Relaxed structures: InGaAsSb

A uniaxial stress strained InGaAsSb along [100]. Positive strain is tensile. Indices refer to the conventional cell of the ordered crystal (Pmm2). On the tetragonal axes of the simpler crystal in which Ga and In aren't told apart, [100] is of the type <100>. The atoms and the rest of the lattice relaxed, so that the only stress is the imposed one.

InGaAsSb (Pmm2), relaxed in r2SCAN (our DFT code):
{"group": "Pmm2", "cell": {"a": 4.31, "b": 4.333, "c": 12.286}, "sites": [["As", "1b", 0, 0.5, 0.3486], ["As", "1c", 0.5, 0, 0.1345], ["Ga", "1a", 0, 0, 0.0255], ["Ga", "1d", 0.5, 0.5, 0.2416], ["In", "1a", 0, 0, 0.4732], ["In", "1d", 0.5, 0.5, 0.7581], ["Sb", "1b", 0, 0.5, 0.9019], ["Sb", "1c", 0.5, 0, 0.6167]]}

InGaAsSb (Pmm2), relaxed in PBEsol (our DFT code):
{"group": "Pmm2", "cell": {"a": 4.298, "b": 4.321, "c": 12.212}, "sites": [["As", "1b", 0, 0.5, 0.3486], ["As", "1c", 0.5, 0, 0.1345], ["Ga", "1a", 0, 0, 0.0255], ["Ga", "1d", 0.5, 0.5, 0.2416], ["In", "1a", 0, 0, 0.4732], ["In", "1d", 0.5, 0.5, 0.758], ["Sb", "1b", 0, 0.5, 0.9018], ["Sb", "1c", 0.5, 0, 0.6167]]}

InGaAsSb (Pmm2), relaxed in SG4 (VASP):
{"group": "Pmm2", "cell": {"a": 4.292, "b": 4.317, "c": 12.192}, "sites": [["As", "1b", 0, 0.5, 0.3481], ["As", "1c", 0.5, 0, 0.1347], ["Ga", "1a", 0, 0, 0.0261], ["Ga", "1d", 0.5, 0.5, 0.2413], ["In", "1a", 0, 0, 0.4727], ["In", "1d", 0.5, 0.5, 0.7582], ["Sb", "1b", 0, 0.5, 0.9023], ["Sb", "1c", 0.5, 0, 0.6166]]}

InGaAsSb (Pmm2), relaxed in LDA (CP2K):
{"group": "Pmm2", "cell": {"a": 4.267, "b": 4.288, "c": 12.115}, "sites": [["As", "1b", 0, 0.5, 0.349], ["As", "1c", 0.5, 0, 0.1342], ["Ga", "1a", 0, 0, 0.0248], ["Ga", "1d", 0.5, 0.5, 0.2417], ["In", "1a", 0, 0, 0.4739], ["In", "1d", 0.5, 0.5, 0.758], ["Sb", "1b", 0, 0.5, 0.9014], ["Sb", "1c", 0.5, 0, 0.617]]}

InGaAsSb (Pmm2), -1.5% uniaxial strain along [100], relaxed in r2SCAN (our DFT code):
{"group": "Pmm2", "cell": {"a": 4.246, "b": 4.335, "c": 12.372}, "sites": [["As", "1b", 0, 0.5, 0.3492], ["As", "1c", 0.5, 0, 0.1348], ["Ga", "1a", 0, 0, 0.0249], ["Ga", "1d", 0.5, 0.5, 0.2411], ["In", "1a", 0, 0, 0.4727], ["In", "1d", 0.5, 0.5, 0.7574], ["Sb", "1b", 0, 0.5, 0.9025], ["Sb", "1c", 0.5, 0, 0.6174]]}

InGaAsSb (Pmm2), -1.5% uniaxial strain along [100], relaxed in PBEsol (our DFT code):
{"group": "Pmm2", "cell": {"a": 4.233, "b": 4.327, "c": 12.301}, "sites": [["As", "1b", 0, 0.5, 0.3494], ["As", "1c", 0.5, 0, 0.135], ["Ga", "1a", 0, 0, 0.0249], ["Ga", "1d", 0.5, 0.5, 0.2409], ["In", "1a", 0, 0, 0.4725], ["In", "1d", 0.5, 0.5, 0.7573], ["Sb", "1b", 0, 0.5, 0.9025], ["Sb", "1c", 0.5, 0, 0.6175]]}

InGaAsSb (Pmm2), -3% uniaxial strain along [100], relaxed in r2SCAN (our DFT code):
{"group": "Pmm2", "cell": {"a": 4.181, "b": 4.337, "c": 12.455}, "sites": [["As", "1b", 0, 0.5, 0.3499], ["As", "1c", 0.5, 0, 0.1351], ["Ga", "1a", 0, 0, 0.0243], ["Ga", "1d", 0.5, 0.5, 0.2407], ["In", "1a", 0, 0, 0.4722], ["In", "1d", 0.5, 0.5, 0.7567], ["Sb", "1b", 0, 0.5, 0.903], ["Sb", "1c", 0.5, 0, 0.6181]]}

InGaAsSb (Pmm2), -3% uniaxial strain along [100], relaxed in PBEsol (our DFT code):
{"group": "Pmm2", "cell": {"a": 4.169, "b": 4.333, "c": 12.387}, "sites": [["As", "1b", 0, 0.5, 0.3501], ["As", "1c", 0.5, 0, 0.1354], ["Ga", "1a", 0, 0, 0.0244], ["Ga", "1d", 0.5, 0.5, 0.2403], ["In", "1a", 0, 0, 0.4718], ["In", "1d", 0.5, 0.5, 0.7565], ["Sb", "1b", 0, 0.5, 0.9032], ["Sb", "1c", 0.5, 0, 0.6183]]}

InGaAsSb (Pmm2), -4.5% uniaxial strain along [100], relaxed in r2SCAN (our DFT code):
{"group": "Pmm2", "cell": {"a": 4.116, "b": 4.347, "c": 12.534}, "sites": [["As", "1b", 0, 0.5, 0.3505], ["As", "1c", 0.5, 0, 0.1356], ["Ga", "1a", 0, 0, 0.0239], ["Ga", "1d", 0.5, 0.5, 0.2399], ["In", "1a", 0, 0, 0.4712], ["In", "1d", 0.5, 0.5, 0.756], ["Sb", "1b", 0, 0.5, 0.9039], ["Sb", "1c", 0.5, 0, 0.6189]]}

InGaAsSb (Pmm2), -4.5% uniaxial strain along [100], relaxed in PBEsol (our DFT code):
{"group": "Pmm2", "cell": {"a": 4.104, "b": 4.342, "c": 12.475}, "sites": [["As", "1b", 0, 0.5, 0.3508], ["As", "1c", 0.5, 0, 0.1359], ["Ga", "1a", 0, 0, 0.0237], ["Ga", "1d", 0.5, 0.5, 0.2397], ["In", "1a", 0, 0, 0.471], ["In", "1d", 0.5, 0.5, 0.7556], ["Sb", "1b", 0, 0.5, 0.9039], ["Sb", "1c", 0.5, 0, 0.6193]]}

InGaAsSb (Pmm2), -4.5% uniaxial strain along [100], relaxed in SG4 (VASP):
{"group": "Pmm2", "cell": {"a": 4.099, "b": 4.339, "c": 12.459}, "sites": [["As", "1b", 0, 0.5, 0.3505], ["As", "1c", 0.5, 0, 0.1362], ["Ga", "1a", 0, 0, 0.0241], ["Ga", "1d", 0.5, 0.5, 0.2394], ["In", "1a", 0, 0, 0.4705], ["In", "1d", 0.5, 0.5, 0.7557], ["Sb", "1b", 0, 0.5, 0.9044], ["Sb", "1c", 0.5, 0, 0.6192]]}

InGaAsSb (Pmm2), -4.5% uniaxial strain along [100], relaxed in LDA (CP2K):
{"group": "Pmm2", "cell": {"a": 4.076, "b": 4.31, "c": 12.375}, "sites": [["As", "1b", 0, 0.5, 0.3511], ["As", "1c", 0.5, 0, 0.1357], ["Ga", "1a", 0, 0, 0.0231], ["Ga", "1d", 0.5, 0.5, 0.2398], ["In", "1a", 0, 0, 0.4716], ["In", "1d", 0.5, 0.5, 0.7556], ["Sb", "1b", 0, 0.5, 0.9036], ["Sb", "1c", 0.5, 0, 0.6195]]}

InGaAsSb (Pmm2), -4.5% uniaxial strain along [100], other dimensions held, relaxed in r2SCAN (our DFT code):
{"group": "Pmm2", "cell": {"a": 4.116, "b": 4.333, "c": 12.285}, "sites": [["As", "1b", 0, 0.5, 0.35], ["As", "1c", 0.5, 0, 0.1359], ["Ga", "1a", 0, 0, 0.0242], ["Ga", "1d", 0.5, 0.5, 0.2399], ["In", "1a", 0, 0, 0.4709], ["In", "1d", 0.5, 0.5, 0.7561], ["Sb", "1b", 0, 0.5, 0.9042], ["Sb", "1c", 0.5, 0, 0.6186]]}

InGaAsSb (Pmm2), -4.5% uniaxial strain along [100], other dimensions held, relaxed in PBEsol (our DFT code):
{"group": "Pmm2", "cell": {"a": 4.104, "b": 4.321, "c": 12.212}, "sites": [["As", "1b", 0, 0.5, 0.3502], ["As", "1c", 0.5, 0, 0.1363], ["Ga", "1a", 0, 0, 0.0244], ["Ga", "1d", 0.5, 0.5, 0.2395], ["In", "1a", 0, 0, 0.4704], ["In", "1d", 0.5, 0.5, 0.7559], ["Sb", "1b", 0, 0.5, 0.9044], ["Sb", "1c", 0.5, 0, 0.6189]]}
